Trigonal TaPb2CGe2 from first principles

This crystal was built from SnSi2CGe2 (P3m1; itself made from SiGe by substitution) by replacing Sn by Pb, then replacing Pb by Ta, then replacing Si by Pb.

Method
The geometry is from PBEsol (VASP, 520 eV cutoff) under symmetry constraints. Values from the machine-learned potential PET-OMAD-S follow a separate relaxation.

Computing times, on virtual CPUs of a shared server
Method | k-points | One run
PBEsol (VASP) | 12×12×3 | 2.8 min on 2 CPUs
PET-OMAD-S | n/a | under 1 s on 1 CPU
One run is the wall time to compute the 6-atom cell from scratch, at fixed geometry with those k-points, plus any analysis of its bands, orbitals and charges, which differs between methods.

A machine-learned potential finds that this structure, once disturbed, distorts and gains at least 223 meV per atom. The density of states is a broadened average over interpolated bands, and can be 20% or more from the value at the Fermi level itself. The formation energy's elemental references include diamond-cubic C.

Structure
The crystal is trigonal (P3m1). Its primitive cell in extended XYZ format, in Å:
6
Lattice="3.5519 0 0 -1.7759 3.076 0 0 0 12.2702" pbc="T T T"
C 0 0 3.117
Pb 0 0 0.801
Pb 0 2.051 3.99
Ge 1.776 1.025 10.783
Ge 0 2.051 6.77
Ta 1.776 1.025 8.283

Properties
Property | PBEsol | PET-OMAD-S
Formation energy (eV/atom) | 0.941 | 0.973
Volume per atom (Å³) | 22.34 | 21.46
Density of states at E_F (states/eV per atom) | 0.55 | n/a

It has no band gap in PBEsol.

Stability
At 0 K, PET-OMAD-S finds it unstable, with imaginary vibration at the zone centre (down to 88i cm⁻¹). In PBEsol it is unstable against its elements.